Tetragonal Cr8Ru from first principles

The starting structure is a calculated one from the Alexandria database (agm003266988).

Structure relaxed by PBEsol in our DFT code. Also run on that structure: the hybrid HSE06 (our DFT code). Relaxed separately: the machine-learned potential MACE-MPA-0 and r2SCAN (our DFT code).

Computing times, on virtual CPUs of a shared AMD EPYC server
Method | k-points | One run
PBEsol (our DFT code) | 11×11×11 | 62 s on 1 CPU
r2SCAN (our DFT code) | 11×11×11 | 58 s on 1 CPU
r2SCAN-L (VASP) | 11×11×11 | not given
HSE06 (our DFT code) | 10×10×10 | 52 s on 16 CPUs
HSE12 (our DFT code) | 10×10×10 | 63 s on 16 CPUs
MACE-MPA-0 | n/a | under 1 s on 1 CPU
One run is the wall time to compute the 9-atom cell from scratch, at fixed geometry with those k-points, plus any analysis of its bands, orbitals and charges, which differs between methods.

The properties listed below are for a state with no moment on Cr. HSE06 tends to make a metal's bands too wide and its moments too large, so a GGA is often nearer to measurement. The density of states is a broadened average over interpolated bands, and can be 20% or more from the value at the Fermi level itself.

The crystal is tetragonal (I4/mmm). Its primitive cell in POSCAR format:
Cr8Ru
1.0
0 0 -2.8376
4.263 -4.263 -1.4188
-4.263 -4.263 1.4188
Cr Ru
8 1
Direct
0.6727 0 0.3453
0.3273 0 0.6547
0.3273 0.3453 0
0.6727 0.6547 0
0.6652 0.3348 0.6652
0.3348 0.6652 0.3348
0 0.6652 0.6652
0 0.3348 0.3348
0 0 0

At 0 K, PBEsol finds no imaginary vibration at the zone centre. In PBEsol it is unstable against its elements.

Formation energy (eV/atom): PBEsol gives 0.052, MACE-MPA-0 gives 0.067, r2SCAN gives 0.273
Volume per atom (Å³): PBEsol gives 11.46, MACE-MPA-0 gives 12.05, r2SCAN gives 11.64
Bulk modulus (GPa): PBEsol gives 287, MACE-MPA-0 gives 199, r2SCAN gives 283
Density of states at E_F (states/eV per atom): PBEsol gives 0.97, HSE06 gives 0.62, r2SCAN gives 0.87
Shear modulus (GPa): PBEsol gives 124, MACE-MPA-0 gives 114, r2SCAN gives 135
Debye temperature from elasticity (K): PBEsol gives 571, MACE-MPA-0 gives 548, r2SCAN gives 595

It has no band gap in PBEsol, and the states at the Fermi level are mainly Cr d. It has none in HSE06 or HSE12 either.